Relaxed structures: ZrCoBi

One point defect at a time was put into ZrCoBi: Bi-on-Co antisite; Zr vacancy; Bi vacancy. The perfect cell has 24 atoms. Its lattice was held, and the atoms relaxed.

A neutral Bi-on-Co antisite in ZrCoBi (F-43m), 24-atom cell, relaxed in r2SCAN (VASP):
{"group": "F-43m", "cell": {"a": 12.37}, "sites": [["Bi", "4d", 0.25, 0.25, 0.75], ["Bi", "16e", 0.1106, 0.1106, 0.8894], ["Bi", "16e", 0.1282, 0.1282, 0.3718], ["Co", "4c", 0.25, 0.25, 0.25], ["Co", "24f", 0, 0, 0.2522], ["Zr", "16e", 0.1109, 0.1109, 0.6109], ["Zr", "16e", 0.1285, 0.1285, 0.1285]]}

A neutral Bi-on-Co antisite in ZrCoBi (F-43m), 24-atom cell, relaxed in PBEsol (VASP):
{"group": "F-43m", "cell": {"a": 12.28}, "sites": [["Bi", "4d", 0.25, 0.25, 0.75], ["Bi", "16e", 0.1106, 0.1106, 0.8894], ["Bi", "16e", 0.1283, 0.1283, 0.3717], ["Co", "4c", 0.25, 0.25, 0.25], ["Co", "24f", 0, 0, 0.2522], ["Zr", "16e", 0.1108, 0.1108, 0.6108], ["Zr", "16e", 0.1286, 0.1286, 0.1286]]}

A neutral Zr vacancy in ZrCoBi (F-43m), 24-atom cell, spin-polarized, relaxed in r2SCAN (VASP):
{"group": "F-43m", "cell": {"a": 12.37}, "sites": [["Bi", "4c", 0.25, 0.25, 0.25], ["Bi", "4d", 0.25, 0.25, 0.75], ["Bi", "24f", 0, 0, 0.2464], ["Co", "16e", 0.1253, 0.1253, 0.1253], ["Co", "16e", 0.1254, 0.1254, 0.6254], ["Zr", "4b", 0, 0, 0.5], ["Zr", "24g", 0.002, 0.25, 0.75]]}

A neutral Zr vacancy in ZrCoBi (F-43m), 24-atom cell, spin-polarized, relaxed in PBEsol (VASP):
{"group": "F-43m", "cell": {"a": 12.28}, "sites": [["Bi", "4c", 0.25, 0.25, 0.25], ["Bi", "4d", 0.25, 0.25, 0.75], ["Bi", "24f", 0, 0, 0.2461], ["Co", "16e", 0.1251, 0.1251, 0.6251], ["Co", "16e", 0.1264, 0.1264, 0.1264], ["Zr", "4b", 0, 0, 0.5], ["Zr", "24g", 0.0015, 0.25, 0.75]]}

A neutral Bi vacancy in ZrCoBi (F-43m), 24-atom cell, relaxed in r2SCAN (VASP):
{"group": "F-43m", "cell": {"a": 12.37}, "sites": [["Bi", "4c", 0.25, 0.25, 0.25], ["Bi", "24f", 0, 0, 0.2479], ["Co", "16e", 0.1227, 0.1227, 0.6227], ["Co", "16e", 0.1253, 0.1253, 0.1253], ["Zr", "4a", 0, 0, 0], ["Zr", "4b", 0, 0, 0.5], ["Zr", "24g", 0.0033, 0.25, 0.75]]}

A neutral Bi vacancy in ZrCoBi (F-43m), 24-atom cell, relaxed in PBEsol (VASP):
{"group": "F-43m", "cell": {"a": 12.28}, "sites": [["Bi", "4c", 0.25, 0.25, 0.25], ["Bi", "24f", 0, 0, 0.2479], ["Co", "16e", 0.1228, 0.1228, 0.6228], ["Co", "16e", 0.1254, 0.1254, 0.1254], ["Zr", "4a", 0, 0, 0], ["Zr", "4b", 0, 0, 0.5], ["Zr", "24g", 0.0036, 0.25, 0.75]]}
